Relaxed structures: InAl3AsSb3

Hydrostatic pressure was applied to InAl3AsSb3. The atoms and the lattice relaxed at each pressure.

InAl3AsSb3 (Cm), relaxed in r2SCAN+D3(BJ) (our DFT code):
{"group": "Cm", "cell": {"a": 14.307, "b": 4.324, "c": 7.493, "beta": 100.04}, "sites": [["Al", "2a", 0.0114, 0, 0.0015], ["Al", "2a", 0.2427, 0.5, 0.2297], ["Al", "2a", 0.2485, 0, 0.7688], ["As", "2a", 0.1867, 0, 0.063], ["In", "2a", 0.4972, 0, 0.5009], ["Sb", "2a", 0.1959, 0.5, 0.565], ["Sb", "2a", 0.4301, 0.5, 0.2893], ["Sb", "2a", 0.4376, 0, 0.8317]]}

InAl3AsSb3 (Cm), at 1 GPa, relaxed in HSE06 (our DFT code):
{"group": "Cm", "cell": {"a": 14.287, "b": 4.314, "c": 7.484, "beta": 100.0}, "sites": [["Al", "2a", 0.0112, 0, 0.0015], ["Al", "2a", 0.2428, 0.5, 0.2301], ["Al", "2a", 0.2485, 0, 0.7685], ["As", "2a", 0.1867, 0, 0.0631], ["In", "2a", 0.4972, 0, 0.5009], ["Sb", "2a", 0.1957, 0.5, 0.5649], ["Sb", "2a", 0.4303, 0.5, 0.2896], ["Sb", "2a", 0.4376, 0, 0.8314]]}

InAl3AsSb3 (Cm), at 1 GPa, relaxed in PBEsol (VASP):
{"group": "Cm", "cell": {"a": 14.262, "b": 4.316, "c": 7.462, "beta": 100.11}, "sites": [["Al", "2a", 0.0118, 0, 0.001], ["Al", "2a", 0.2426, 0.5, 0.2297], ["Al", "2a", 0.2481, 0, 0.7688], ["As", "2a", 0.1872, 0, 0.0639], ["In", "2a", 0.4969, 0, 0.5008], ["Sb", "2a", 0.1955, 0.5, 0.5648], ["Sb", "2a", 0.4304, 0.5, 0.2894], ["Sb", "2a", 0.4374, 0, 0.8315]]}

InAl3AsSb3 (Cm), at 1 GPa, relaxed in r2SCAN (our DFT code):
{"group": "Cm", "cell": {"a": 14.296, "b": 4.321, "c": 7.487, "beta": 100.04}, "sites": [["Al", "2a", 0.0114, 0, 0.0015], ["Al", "2a", 0.2426, 0.5, 0.2297], ["Al", "2a", 0.2485, 0, 0.7688], ["As", "2a", 0.1867, 0, 0.0631], ["In", "2a", 0.4971, 0, 0.5009], ["Sb", "2a", 0.1959, 0.5, 0.565], ["Sb", "2a", 0.4301, 0.5, 0.2893], ["Sb", "2a", 0.4376, 0, 0.8318]]}

InAl3AsSb3 (Cm), at 1 GPa, relaxed in r2SCAN+D3(BJ) (our DFT code):
{"group": "Cm", "cell": {"a": 14.23, "b": 4.3, "c": 7.451, "beta": 100.05}, "sites": [["Al", "2a", 0.0116, 0, 0.0014], ["Al", "2a", 0.2425, 0.5, 0.2296], ["Al", "2a", 0.2484, 0, 0.7689], ["As", "2a", 0.1868, 0, 0.0633], ["In", "2a", 0.4972, 0, 0.501], ["Sb", "2a", 0.196, 0.5, 0.5649], ["Sb", "2a", 0.43, 0.5, 0.289], ["Sb", "2a", 0.4375, 0, 0.8319]]}

InAl3AsSb3 (Cm), at 2 GPa, relaxed in HSE06 (our DFT code):
{"group": "Cm", "cell": {"a": 14.213, "b": 4.291, "c": 7.444, "beta": 100.01}, "sites": [["Al", "2a", 0.0114, 0, 0.0014], ["Al", "2a", 0.2426, 0.5, 0.2299], ["Al", "2a", 0.2484, 0, 0.7686], ["As", "2a", 0.1868, 0, 0.0633], ["In", "2a", 0.4973, 0, 0.501], ["Sb", "2a", 0.1959, 0.5, 0.5648], ["Sb", "2a", 0.4301, 0.5, 0.2893], ["Sb", "2a", 0.4374, 0, 0.8316]]}

InAl3AsSb3 (Cm), at 2 GPa, relaxed in PBEsol (VASP):
{"group": "Cm", "cell": {"a": 14.185, "b": 4.292, "c": 7.42, "beta": 100.12}, "sites": [["Al", "2a", 0.012, 0, 0.0008], ["Al", "2a", 0.2424, 0.5, 0.2296], ["Al", "2a", 0.2479, 0, 0.769], ["As", "2a", 0.1874, 0, 0.0643], ["In", "2a", 0.4969, 0, 0.5009], ["Sb", "2a", 0.1957, 0.5, 0.5647], ["Sb", "2a", 0.4303, 0.5, 0.289], ["Sb", "2a", 0.4373, 0, 0.8317]]}

InAl3AsSb3 (Cm), at 2 GPa, relaxed in r2SCAN (our DFT code):
{"group": "Cm", "cell": {"a": 14.221, "b": 4.298, "c": 7.446, "beta": 100.05}, "sites": [["Al", "2a", 0.0116, 0, 0.0014], ["Al", "2a", 0.2425, 0.5, 0.2296], ["Al", "2a", 0.2484, 0, 0.7689], ["As", "2a", 0.1868, 0, 0.0634], ["In", "2a", 0.4972, 0, 0.501], ["Sb", "2a", 0.1961, 0.5, 0.5649], ["Sb", "2a", 0.43, 0.5, 0.2889], ["Sb", "2a", 0.4375, 0, 0.8319]]}

InAl3AsSb3 (Cm), at 2 GPa, relaxed in r2SCAN+D3(BJ) (our DFT code):
{"group": "Cm", "cell": {"a": 14.157, "b": 4.278, "c": 7.412, "beta": 100.06}, "sites": [["Al", "2a", 0.0118, 0, 0.0013], ["Al", "2a", 0.2423, 0.5, 0.2294], ["Al", "2a", 0.2482, 0, 0.769], ["As", "2a", 0.1869, 0, 0.0636], ["In", "2a", 0.4973, 0, 0.5011], ["Sb", "2a", 0.1962, 0.5, 0.5648], ["Sb", "2a", 0.4299, 0.5, 0.2887], ["Sb", "2a", 0.4374, 0, 0.832]]}

InAl3AsSb3 (Cm), at 3 GPa, relaxed in HSE06 (our DFT code):
{"group": "Cm", "cell": {"a": 14.143, "b": 4.269, "c": 7.406, "beta": 100.02}, "sites": [["Al", "2a", 0.0115, 0, 0.0013], ["Al", "2a", 0.2425, 0.5, 0.2298], ["Al", "2a", 0.2483, 0, 0.7688], ["As", "2a", 0.1869, 0, 0.0636], ["In", "2a", 0.4973, 0, 0.5011], ["Sb", "2a", 0.1961, 0.5, 0.5647], ["Sb", "2a", 0.43, 0.5, 0.2889], ["Sb", "2a", 0.4373, 0, 0.8317]]}

InAl3AsSb3 (Cm), at 3 GPa, relaxed in PBEsol (VASP):
{"group": "Cm", "cell": {"a": 14.112, "b": 4.271, "c": 7.381, "beta": 100.13}, "sites": [["Al", "2a", 0.0123, 0, 0.0006], ["Al", "2a", 0.2423, 0.5, 0.2295], ["Al", "2a", 0.2478, 0, 0.7692], ["As", "2a", 0.1875, 0, 0.0647], ["In", "2a", 0.497, 0, 0.5009], ["Sb", "2a", 0.1959, 0.5, 0.5647], ["Sb", "2a", 0.4302, 0.5, 0.2885], ["Sb", "2a", 0.4372, 0, 0.8318]]}

InAl3AsSb3 (Cm), at 3 GPa, relaxed in r2SCAN (our DFT code):
{"group": "Cm", "cell": {"a": 14.152, "b": 4.277, "c": 7.408, "beta": 100.06}, "sites": [["Al", "2a", 0.0118, 0, 0.0012], ["Al", "2a", 0.2423, 0.5, 0.2295], ["Al", "2a", 0.2482, 0, 0.7691], ["As", "2a", 0.1869, 0, 0.0637], ["In", "2a", 0.4972, 0, 0.5011], ["Sb", "2a", 0.1962, 0.5, 0.5649], ["Sb", "2a", 0.4299, 0.5, 0.2886], ["Sb", "2a", 0.4374, 0, 0.832]]}

InAl3AsSb3 (Cm), at 3 GPa, relaxed in r2SCAN+D3(BJ) (our DFT code):
{"group": "Cm", "cell": {"a": 14.089, "b": 4.257, "c": 7.375, "beta": 100.07}, "sites": [["Al", "2a", 0.0119, 0, 0.0012], ["Al", "2a", 0.2422, 0.5, 0.2293], ["Al", "2a", 0.2481, 0, 0.7692], ["As", "2a", 0.1871, 0, 0.0639], ["In", "2a", 0.4973, 0, 0.5012], ["Sb", "2a", 0.1964, 0.5, 0.5648], ["Sb", "2a", 0.4298, 0.5, 0.2883], ["Sb", "2a", 0.4373, 0, 0.8322]]}
